Relaxed structures: Au3CuNi2Sn2

In Au3CuNi2Sn2, one Cu atom in 4 was replaced by Co, Zn or Ag. All runs used one cell of 32 atoms, in which the atoms and the lattice relaxed.

Au3CuNi2Sn2 (Amm2), relaxed in PBEsol:
{"group": "Amm2", "cell": {"a": 4.114, "b": 5.666, "c": 11.152}, "sites": [["Au", "2a", 0, 0, 0.8251], ["Au", "4e", 0.5, 0.248, 0.4383], ["Cu", "2b", 0.5, 0, 0.1376], ["Ni", "4d", 0, 0.237, 0.1001], ["Sn", "2a", 0, 0, 0.3035], ["Sn", "2b", 0.5, 0, 0.657]]}

Au3CuNi2Sn2 (Amm2), relaxed in r2SCAN:
{"group": "Amm2", "cell": {"a": 4.062, "b": 5.694, "c": 11.606}, "sites": [["Au", "2a", 0, 0, 0.8193], ["Au", "4e", 0.5, 0.249, 0.4404], ["Cu", "2b", 0.5, 0, 0.1332], ["Ni", "4d", 0, 0.2351, 0.1063], ["Sn", "2a", 0, 0, 0.3026], ["Sn", "2b", 0.5, 0, 0.6515]]}

Co substituting for Cu in Au3CuNi2Sn2 (Amm2), 1 in 4, spin-polarized, relaxed in PBEsol:
{"group": "Cmm2", "cell": {"a": 8.234, "b": 11.298, "c": 11.122}, "sites": [["Au", "4c", 0.25, 0.25, 0.3259], ["Au", "4d", 0.2495, 0, 0.826], ["Au", "4e", 0, 0.1237, 0.4373], ["Au", "4e", 0, 0.128, 0.938], ["Au", "4e", 0, 0.3765, 0.9419], ["Au", "4e", 0, 0.3766, 0.4373], ["Co", "2b", 0, 0.5, 0.1516], ["Cu", "2a", 0, 0, 0.1368], ["Cu", "4e", 0, 0.2504, 0.6369], ["Ni", "8f", 0.2483, 0.1163, 0.0972], ["Ni", "8f", 0.2497, 0.1309, 0.5991], ["Sn", "2a", 0, 0, 0.6573], ["Sn", "2b", 0, 0.5, 0.6575], ["Sn", "4c", 0.25, 0.25, 0.8033], ["Sn", "4d", 0.25, 0, 0.3012], ["Sn", "4e", 0, 0.2544, 0.1579]]}

Co substituting for Cu in Au3CuNi2Sn2 (Amm2), 1 in 4, spin-polarized, relaxed in r2SCAN (doubtful):
{"group": "Cmm2", "cell": {"a": 8.168, "b": 11.356, "c": 11.525}, "sites": [["Au", "4c", 0.25, 0.25, 0.3192], ["Au", "4d", 0.2498, 0.5, 0.8207], ["Au", "4e", 0, 0.1252, 0.4403], ["Au", "4e", 0, 0.1277, 0.9391], ["Au", "4e", 0, 0.3766, 0.4381], ["Au", "4e", 0, 0.3773, 0.9438], ["Co", "2b", 0, 0.5, 0.1531], ["Cu", "2a", 0, 0, 0.1314], ["Cu", "4e", 0, 0.2511, 0.633], ["Ni", "8f", 0.2484, 0.1153, 0.1021], ["Ni", "8f", 0.2496, 0.1319, 0.6051], ["Sn", "2a", 0, 0, 0.6527], ["Sn", "2b", 0, 0.5, 0.6519], ["Sn", "4c", 0.25, 0.25, 0.8023], ["Sn", "4d", 0.2442, 0, 0.3018], ["Sn", "4e", 0, 0.2531, 0.1526]]}

Zn substituting for Cu in Au3CuNi2Sn2 (Amm2), 1 in 4, relaxed in PBEsol:
{"group": "Cmm2", "cell": {"a": 8.211, "b": 11.397, "c": 11.186}, "sites": [["Au", "4c", 0.25, 0.25, 0.3243], ["Au", "4d", 0.2477, 0.5, 0.8254], ["Au", "4e", 0, 0.1234, 0.939], ["Au", "4e", 0, 0.1247, 0.4407], ["Au", "4e", 0, 0.3687, 0.9336], ["Au", "4e", 0, 0.3762, 0.4372], ["Cu", "2a", 0, 0, 0.1385], ["Cu", "4e", 0, 0.2512, 0.6369], ["Ni", "8f", 0.2473, 0.3822, 0.104], ["Ni", "8f", 0.2496, 0.1313, 0.5996], ["Sn", "2a", 0, 0, 0.6594], ["Sn", "2b", 0, 0.5, 0.6553], ["Sn", "4c", 0.25, 0.25, 0.8016], ["Sn", "4d", 0.2458, 0, 0.3088], ["Sn", "4e", 0, 0.2458, 0.1562], ["Zn", "2b", 0, 0.5, 0.1248]]}

Zn substituting for Cu in Au3CuNi2Sn2 (Amm2), 1 in 4, relaxed in r2SCAN:
{"group": "Cmm2", "cell": {"a": 8.135, "b": 11.441, "c": 11.613}, "sites": [["Au", "4c", 0.25, 0.25, 0.319], ["Au", "4d", 0.2486, 0.5, 0.8192], ["Au", "4e", 0, 0.1232, 0.9409], ["Au", "4e", 0, 0.1252, 0.4425], ["Au", "4e", 0, 0.3696, 0.9346], ["Au", "4e", 0, 0.3759, 0.4387], ["Cu", "2a", 0, 0, 0.1342], ["Cu", "4e", 0, 0.2513, 0.6324], ["Ni", "8f", 0.2475, 0.3832, 0.1114], ["Ni", "8f", 0.2493, 0.1323, 0.6055], ["Sn", "2a", 0, 0, 0.6541], ["Sn", "2b", 0, 0.5, 0.65], ["Sn", "4c", 0.25, 0.25, 0.8007], ["Sn", "4d", 0.2448, 0, 0.3085], ["Sn", "4e", 0, 0.2465, 0.1505], ["Zn", "2b", 0, 0.5, 0.1199]]}

Ag substituting for Cu in Au3CuNi2Sn2 (Amm2), 1 in 4, relaxed in PBEsol (doubtful):
{"group": "Cmm2", "cell": {"a": 8.562, "b": 11.607, "c": 10.415}, "sites": [["Ag", "2b", 0, 0.5, 0.159], ["Au", "4c", 0.25, 0.25, 0.3326], ["Au", "4d", 0.2476, 0.5, 0.8333], ["Au", "4e", 0, 0.1272, 0.9246], ["Au", "4e", 0, 0.1288, 0.4385], ["Au", "4e", 0, 0.3727, 0.9315], ["Au", "4e", 0, 0.3787, 0.4289], ["Cu", "2a", 0, 0, 0.1324], ["Cu", "4e", 0, 0.254, 0.6461], ["Ni", "8f", 0.2444, 0.1241, 0.0933], ["Ni", "8f", 0.2498, 0.3692, 0.5962], ["Sn", "2a", 0, 0, 0.6614], ["Sn", "2b", 0, 0.5, 0.6586], ["Sn", "4c", 0.25, 0.25, 0.8094], ["Sn", "4d", 0.2333, 0, 0.3114], ["Sn", "4e", 0, 0.2462, 0.1591]]}

Ag substituting for Cu in Au3CuNi2Sn2 (Amm2), 1 in 4, relaxed in r2SCAN (doubtful: it relaxed to a cell whose proportions differ from the given one's by over 8%):
{"group": "Cmm2", "cell": {"a": 8.235, "b": 11.462, "c": 11.467}, "sites": [["Ag", "2b", 0, 0.5, 0.1531], ["Au", "4c", 0.25, 0.25, 0.3202], ["Au", "4d", 0.2487, 0.5, 0.8192], ["Au", "4e", 0, 0.1264, 0.9353], ["Au", "4e", 0, 0.128, 0.4437], ["Au", "4e", 0, 0.375, 0.9385], ["Au", "4e", 0, 0.3774, 0.4367], ["Cu", "2a", 0, 0, 0.1272], ["Cu", "4e", 0, 0.2524, 0.6349], ["Ni", "8f", 0.2443, 0.1225, 0.1034], ["Ni", "8f", 0.249, 0.1328, 0.6065], ["Sn", "2a", 0, 0, 0.6532], ["Sn", "2b", 0, 0.5, 0.6498], ["Sn", "4c", 0.25, 0.25, 0.8035], ["Sn", "4d", 0.2304, 0, 0.3055], ["Sn", "4e", 0, 0.2484, 0.1511]]}
